HfNbSi (P3m1)

This crystal was derived from HfMoSi (P3m1; itself made from Ta2C by substitution) by replacing Mo by Nb.

Structure relaxed by PBEsol in a DFT program. Relaxed separately: the machine-learned potential PET-MAD-S 1.6.

Computing times, on virtual CPUs of a shared Intel Xeon (Granite Rapids) server
Method | k-points | Work | Runs | Total CPU time
PBEsol | 14×14×7 | 4 cells of 3 atoms, relaxed, some with phonons, elastic constants, plasma energy and resistivity | 123 | 7.9 h
r2SCAN | 14×14×7 | 4 cells of 3 atoms, relaxed, some with phonons, elastic constants and resistivity | 73 | 23 h
PET-MAD-S 1.6 | n/a | 4 cells of 3 atoms, relaxed, some with phonons and elastic constants | 105 | 0.4 min
This crystal was computed as one of a series. A total includes any relaxation, mostly from another method's geometry, and further runs for band edges, spin states, other properties or references, whose cells and meshes can differ.

The plasma energy is the unscreened one, from the bands' slopes on the Fermi surface, which was sampled on a fine grid of its own, and not on the k-mesh. It is not the plasmon's energy, which is shifted by transitions between bands. Among metals that have been measured, Drude fits to optical data mostly come within 10% of such values for simple and noble metals. They are up to about 40% lower for transition metals and their compounds, and lower still for strongly correlated ones. The mean over directions is a root mean square. Spin-orbit coupling can matter with Hf: in tests on metals with 5d elements, it lowered the plasma energy by 5% typically and 17% at most. The resistivity is only the part that phonons cause in a perfect, ordered crystal, by the Boltzmann equation with harmonic phonons and no thermal expansion. In tests, half of 39 compounds measured 1.2 to 2 times PBEsol's, in part from their defects. A third measured more, carbides often several times as much, and a few somewhat less. Spin-orbit coupling is left out, and can matter with Hf: in tests with Ta, W, Re, Ir and Pt, leaving it out put the resistivity 4 to 36% low. The mean over directions is the inverse of the mean conductivity, and is near a polycrystal's value.

Property | PBEsol | PET-MAD-S 1.6
Formation energy (eV/atom) | −0.174 | −0.189
Volume per atom (Å³) | 18.51 | 18.98
Resistivity from phonons at 300 K (mean over directions), in μΩ cm | 28.7 | n/a
Drude plasma energy (mean over directions), in eV | 4.43 | n/a

It has no band gap in PBEsol, and the states at the Fermi level are mainly Nb d and Hf d.

At 0 K, PBEsol finds no imaginary vibration in a supercell of 54 atoms.

{"space_group": "P3m1 (No. 156)", "abc_angstrom": [3.385, 3.385, 5.596], "angles": [90, 90, 120], "sites": [["Si", "1a", 0, 0, 0.0137], ["Nb", "1b", 0.3333, 0.6667, 0.2944], ["Hf", "1c", 0.6667, 0.3333, 0.692]]}